Relaxed structures: Ni3Ge

A uniaxial stress strained Ni3Ge along [111]. Positive strain is tensile. The atoms and the rest of the lattice relaxed, so that the only stress is the imposed one.

Ni3Ge (Pm-3m), +0.8% uniaxial strain along [111], relaxed in PBEsol (our DFT code):
{"group": "R-3m", "cell": {"a": 4.975, "c": 6.154}, "sites": [["Ge", "3a", 0, 0, 0], ["Ni", "9e", 0, 0.5, 0]]}

Ni3Ge (Pm-3m), +0.8% uniaxial strain along [111], relaxed in PBE (VASP):
{"group": "R-3m", "cell": {"a": 5.052, "c": 6.25}, "sites": [["Ge", "3a", 0, 0, 0], ["Ni", "9e", 0, 0.5, 0]]}

Ni3Ge (Pm-3m), +1.6% uniaxial strain along [111], relaxed in PBEsol (our DFT code):
{"group": "R-3m", "cell": {"a": 4.965, "c": 6.203}, "sites": [["Ge", "3a", 0, 0, 0], ["Ni", "9e", 0, 0.5, 0]]}

Ni3Ge (Pm-3m), +1.6% uniaxial strain along [111], relaxed in PBE (VASP):
{"group": "R-3m", "cell": {"a": 5.042, "c": 6.3}, "sites": [["Ge", "3a", 0, 0, 0], ["Ni", "9e", 0, 0.5, 0]]}

Ni3Ge (Pm-3m), +2.4% uniaxial strain along [111], relaxed in PBEsol (our DFT code):
{"group": "R-3m", "cell": {"a": 4.956, "c": 6.252}, "sites": [["Ge", "3a", 0, 0, 0], ["Ni", "9e", 0, 0.5, 0]]}

Ni3Ge (Pm-3m), +2.4% uniaxial strain along [111], relaxed in PBE (VASP):
{"group": "R-3m", "cell": {"a": 5.033, "c": 6.35}, "sites": [["Ge", "3a", 0, 0, 0], ["Ni", "9e", 0, 0.5, 0]]}

Ni3Ge (Pm-3m), +2.4% uniaxial strain along [111], relaxed in r2SCAN (our DFT code):
{"group": "R-3m", "cell": {"a": 4.967, "c": 6.266}, "sites": [["Ge", "3a", 0, 0, 0], ["Ni", "9e", 0, 0.5, 0]]}

Ni3Ge (Pm-3m), +2.4% uniaxial strain along [111], other dimensions held, relaxed in PBEsol (our DFT code):
{"group": "R-3m", "cell": {"a": 4.985, "c": 6.252}, "sites": [["Ge", "3a", 0, 0, 0], ["Ni", "9e", 0, 0.5, 0]]}

Ni3Ge (Pm-3m), +2.4% uniaxial strain along [111], other dimensions held, relaxed in PBE (VASP):
{"group": "R-3m", "cell": {"a": 5.063, "c": 6.35}, "sites": [["Ge", "3a", 0, 0, 0], ["Ni", "9e", 0, 0.5, 0]]}
